YHfIrZn (F-43m)

This crystal was derived from YScIrZn (F-43m) by replacing Sc by Hf.

We optimised the atoms and lattice with plane-wave r2SCAN in our DFT code, keeping the symmetry. For comparison we relaxed it with the hybrid HSE06 (our DFT code).

Computing times, on virtual CPUs of a shared AMD EPYC server
Method | k-points | One run
r2SCAN (our DFT code) | 9×9×9 | 24 s on 1 CPU
LAK (VASP) | 9×9×9 | not given
r2SCAN-L (VASP) | 9×9×9 | not given
HSE06 (our DFT code) | 7×7×7 | 69 s on 2 CPUs
One run is the wall time to compute the 4-atom cell from scratch, at fixed geometry with those k-points, plus any analysis of its bands, orbitals and charges, which differs between methods.

A machine-learned potential finds that this structure, once disturbed, distorts and gains at least 49 meV per atom. The plasma energy is the unscreened one, from the bands' slopes on the Fermi surface, which was sampled on a fine grid of its own, and not on the k-mesh. It is not the plasmon's energy, which is shifted by transitions between bands. Among metals that have been measured, Drude fits to optical data mostly come within 10% of such values for simple and noble metals. They are up to about 40% lower for transition metals and their compounds, and lower still for strongly correlated ones. Spin-orbit coupling can matter with Hf and Ir: in tests on metals with 5d elements, it lowered the plasma energy by 5% typically and 17% at most. The product ρλ of resistivity and mean free path follows from the Fermi surface alone, which was sampled on a fine grid of its own, and not on the k-mesh. It assumes one mean free path λ for all electrons, and gives neither ρ nor λ by itself. The smaller it is, the less resistivity a thin film's or wire's surfaces add. As a guide to real films it is rough: among metals that have been measured, fits to resistivity against thickness match it for some, and are larger for most, at times tenfold. Spin-orbit coupling can matter with Hf and Ir: in tests on W and Pt, it raised ρλ by 10 to 25%. HSE06 tends to make a metal's bands too wide and its moments too large, so a GGA is often nearer to measurement.

Method | Formation energy (eV/atom) | Volume per atom (Å³) | Drude plasma energy (mean over directions), in eV | Resistivity times mean free path, ρλ (mean over directions), in 10⁻¹⁶ Ω m²
r2SCAN | −0.567 | 19.21 | 3.49 | 17.3
HSE06 | −0.582 | 19.30 | n/a | n/a

It has no band gap in r2SCAN. It has none in HSE06 either.

At 0 K, PBEsol in our DFT code finds no imaginary vibration at the zone centre, though the machine-learned potential MACE-MPA-0 finds it unstable, with imaginary vibration in a supercell of 32 atoms (down to 26i cm⁻¹).

Cubic, F-43m (No. 216), with a = 6.748 Å
Hf 4b (0, 0, 1/2)
Zn 4d (1/4, 1/4, 3/4)
Y 4a (0, 0, 0)
Ir 4c (1/4, 1/4, 1/4)